MnFe2Pt2Co5 (P4mm)

This crystal was built from MnFe2Pt2Ni5 (P4mm; itself made from NiFe by substitution) by replacing Ni by Co.

PBEsol: plane-wave DFT (GPAW), gave the structure
PET-OMat-S: machine-learned potential, relaxed for itself
r2SCAN+rVV10: meta-GGA DFT (VASP), at the PBEsol geometry

Computing times, on virtual CPUs of a shared Intel Xeon server
Method | k-points | One run
PBEsol (GPAW) | 11×11×2 | 6.9 min on 8 CPUs
r2SCAN+rVV10 (VASP) | 11×11×2 | not given
PET-OMat-S | n/a | under 1 s on 1 CPU
One run is the wall time to compute the 10-atom cell from scratch, at fixed geometry with those k-points, plus any analysis of its bands, orbitals and charges, which differs between methods.

The cell's proportions changed by 23% as it relaxed. A machine-learned potential finds that this structure, once disturbed, distorts and gains at least 5 meV per atom. The formation energy's elemental references include antiferromagnetic fcc Mn. The density of states is a broadened average over interpolated bands, and can be 20% or more from the value at the Fermi level itself. The spins were started parallel, and another order may lie lower.

The crystal is tetragonal (P4mm). Its primitive cell in POSCAR format:
MnFe2Pt2Co5
1.0
0 1.9804 -1.9804
0 1.9804 1.9804
15.1022 0 0
Mn Fe Co Pt
1 2 5 2
Direct
0 0 0.7945
0 0 0.1998
0 0 0.6066
0.5 0.5 0.1097
0.5 0.5 0.2897
0.5 0.5 0.5177
0.5 0.5 0.7
0.5 0.5 0.8825
0 0 0.9962
0 0 0.4033

Property | Method and value
Formation energy (eV/atom) | PBEsol gives 0.007, PET-OMat-S gives −0.043
Spin moment per atom (μB) | PBEsol gives 1.69, r2SCAN+rVV10 gives 1.89
Volume per atom (Å³) | PBEsol gives 11.85, PET-OMat-S gives 12.26
Bulk modulus (GPa) | PET-OMat-S gives 179
Density of states at E_F (states/eV per atom) | PBEsol gives 0.96, r2SCAN+rVV10 gives 0.58

It has no band gap in PBEsol.

At 0 K, PET-OMat-S finds it unstable, with imaginary vibration in a supercell of 40 atoms (down to 71i cm⁻¹).